Relaxed structures: Ge4SSe3

The amount of Ga in Ge4SSe3 was varied, by putting it in place of one Ge atom (site 3 of 4) in cells of 32, 16 and 8 atoms. In each cell the atoms and the lattice relaxed.

Ga substituting for Ge (site 3 of 4) in Ge4SSe3 (Pm), 6.25% Ga, spin-polarized, relaxed in r2SCAN+rVV10 (VASP):
32
Lattice="9.1494 0 0.0531 4.5747 -7.4685 0.0266 4.5065 0 -10.6804" pbc="T T T"
Ge 9.585 -5.606 -9.25
Ge 14.153 -5.59 -9.212
Ge 9.578 -1.878 -9.238
Ge 14.16 -1.863 -9.224
Se 6.73 -3.725 -9.041
Se 11.304 -3.743 -9.015
Se 11.289 0 -9.027
Se 6.687 0 -8.919
S 8.977 -5.599 -6.913
S 13.625 -5.558 -6.857
S 4.402 -1.87 -6.939
S 9.05 -1.911 -6.884
Ge 7.448 -3.726 -6.567
Ge 2.846 0 -6.611
Ge 12.022 -3.742 -6.54
Ga 7.603 0 -6.531
Ge 6.287 -1.82 -4.153
Ge 6.345 -5.586 -4.051
Ge 10.862 -5.649 -4.127
Ge 10.919 -1.883 -4.025
Se 4.621 -3.725 -3.807
Se 9.196 -3.744 -3.781
Se 4.562 0 -3.788
Se 9.232 0 -3.767
Se 11.469 -5.608 -1.614
Se 2.31 -1.871 -1.571
Se 6.894 -1.861 -1.641
Se 6.884 -5.597 -1.544
Ge 4.015 -3.741 -1.305
Ge 8.59 -3.727 -1.278
Ge 4.012 0 -1.273
Ge 8.585 0 -1.277

Ga substituting for Ge (site 3 of 4) in Ge4SSe3 (Pm), 6.25% Ga, spin-polarized, relaxed in rev-vdW-DF2 (VASP):
32
Lattice="8.8902 0 0.0494 4.4451 -7.6195 0.0247 4.3835 0 -10.7348" pbc="T T T"
Ge 9.311 -5.724 -9.315
Ge 13.745 -5.703 -9.28
Ge 9.3 -1.917 -9.305
Ge 13.756 -1.896 -9.29
Se 6.612 -3.797 -9.138
Se 11.057 -3.822 -9.113
Se 11.041 0 -9.12
Se 6.574 0 -9.012
S 4.351 -1.904 -6.953
S 8.796 -5.716 -6.928
S 13.327 -5.659 -6.883
S 8.882 -1.961 -6.908
Ge 7.246 -3.807 -6.603
Ge 11.691 -3.812 -6.578
Ge 2.769 0 -6.642
Ga 7.412 0 -6.529
Ge 10.561 -5.752 -4.158
Ge 6.116 -1.868 -4.183
Ge 6.168 -5.697 -4.088
Ge 10.613 -1.922 -4.064
Se 4.419 -3.803 -3.841
Se 8.864 -3.816 -3.816
Se 4.373 0 -3.823
Se 8.901 0 -3.807
Se 11.065 -5.721 -1.59
Se 2.173 -1.908 -1.558
Se 6.62 -1.899 -1.615
Se 6.618 -5.712 -1.534
Ge 3.897 -3.818 -1.28
Ge 8.342 -3.801 -1.256
Ge 3.9 0 -1.255
Ge 8.333 0 -1.253

Ga substituting for Ge (site 3 of 4) in Ge4SSe3 (Pm), 12.5% Ga, relaxed in r2SCAN+rVV10 (VASP):
16
Lattice="-4.7063 3.7001 -0.0431 4.7063 3.7001 0.0431 -0.1132 -3.7001 -10.4295" pbc="T T T"
Ge 0.436 -1.874 -9.065
Ge 0.436 1.874 -9.065
Se 2.14 0 -8.81
Se -2.582 0 -8.698
S -0.202 -1.877 -6.748
S -0.202 1.877 -6.748
Ge -1.743 3.7 -6.425
Ga -1.684 0 -6.236
Ge -2.963 1.778 -4.203
Ge 1.744 1.922 -4.16
Se 0.102 0 -3.766
Se 0.017 3.7 -3.713
Se -2.297 1.828 -1.688
Se 2.409 1.872 -1.645
Ge -0.586 0 -1.274
Ge -0.637 3.7 -1.236

Ga substituting for Ge (site 3 of 4) in Ge4SSe3 (Pm), 12.5% Ga, relaxed in rev-vdW-DF2 (VASP):
16
Lattice="-4.5382 3.7653 -0.0498 4.5382 3.7653 0.0498 -0.1224 -3.7653 -10.6214" pbc="T T T"
Ge 0.387 -1.894 -9.243
Ge 0.387 1.894 -9.243
Se -2.428 0 -8.976
Se 2.136 0 -9.017
S -0.116 -1.915 -6.863
S -0.116 1.915 -6.863
Ge -1.688 3.765 -6.566
Ga -1.647 0 -6.445
Ge -2.843 1.814 -4.234
Ge 1.695 1.952 -4.184
Se 0.025 0 -3.826
Se -0.066 3.765 -3.78
Se -2.303 1.86 -1.661
Se 2.235 1.905 -1.611
Ge -0.558 0 -1.276
Ge -0.615 3.765 -1.231

Ga substituting for Ge (site 3 of 4) in Ge4SSe3 (Pm), 25% Ga, relaxed in r2SCAN+rVV10 (VASP) (doubtful: two programs disagree under rev-vdW-DF2):
8
Lattice="0 -3.6287 0 -4.6525 0 -0.0969 -0.2033 0 -10.7369" pbc="T T T"
Ge -3.93 -1.814 -10.164
Se -2.504 0 -9.124
S -0.206 -1.814 -6.928
Ga -1.451 0 -5.918
Ge -3.409 -1.814 -5.194
Se -4.668 0 -3.908
Se -2.338 -1.814 -1.569
Ge -0.917 0 -0.529

Ga substituting for Ge (site 3 of 4) in Ge4SSe3 (Pm), 25% Ga, relaxed in rev-vdW-DF2 (VASP) (doubtful: two programs disagree under rev-vdW-DF2):
8
Lattice="0 -3.6729 0 -4.7549 0 -0.0989 -0.2177 0 -10.4842" pbc="T T T"
Ge -4.023 -1.836 -9.831
Se -2.549 0 -8.851
S -0.207 -1.836 -6.801
Ga -1.494 0 -5.833
Ge -3.482 -1.836 -5.042
Se -4.776 0 -3.781
Se -2.41 -1.836 -1.589
Ge -0.948 0 -0.604
